Monoclinic TaNbB3 from first principles

This crystal was modelled from Nb2B3 (Cmcm) by making a 2 + 2 superlattice of Nb and Ta (001) planes.

Method
VASP relaxed the cell in r2SCAN, with PBE PAW potentials (B, Nb_sv, Ta_pv), a 520 eV cutoff, Gaussian smearing of 0.1 eV. A copy was also relaxed with the machine-learned potential PET-OMat-S.

Computing times, on virtual CPUs of a shared Intel Xeon server
Method | k-points | One run
r2SCAN (VASP) | 9×5×9 | 2.9 min on 16 CPUs
r2SCAN-L (VASP) | 9×5×9 | 3 min on 12 CPUs
PET-OMat-S | n/a | under 1 s on 1 CPU
One run is the wall time to compute the 20-atom cell from scratch, at fixed geometry with those k-points, plus any analysis of its bands, orbitals and charges, which differs between methods.

The density of states is a broadened average over interpolated bands, and can be 20% or more from the value at the Fermi level itself.

Structure
Monoclinic, C2/m (No. 12), with a = 19.446 Å, b = 3.302 Å, c = 6.244 Å, β = 90.0°
B 4i (0.3844, 0, 0.124), 4i (0.6157, 0, 0.374), 4i (0.4772, 0, 0.124), 4i (0.5230, 0, 0.374), 4i (0.6657, 0, 0.124), 4i (0.3345, 0, 0.374)
Ta 4i (0.0691, 0, 0.125), 4i (0.7974, 0, 0.125)
Nb 4i (0.0687, 0, 0.625), 4i (0.2024, 0, 0.375)

Properties
Formation energy (eV/atom): r2SCAN gives −0.800, PET-OMat-S gives −0.739
Volume per atom (Å³): r2SCAN gives 10.02, PET-OMat-S gives 10.14
Bulk modulus (GPa): PET-OMat-S gives 276
Density of states within 0.4 eV of E_F (states/eV per atom): r2SCAN gives 0.26

It has no band gap in r2SCAN, and the states at the Fermi level are mainly Nb d and Ta d.

Stability
At 0 K, PET-OMat-S finds no imaginary vibration in a supercell of 40 atoms.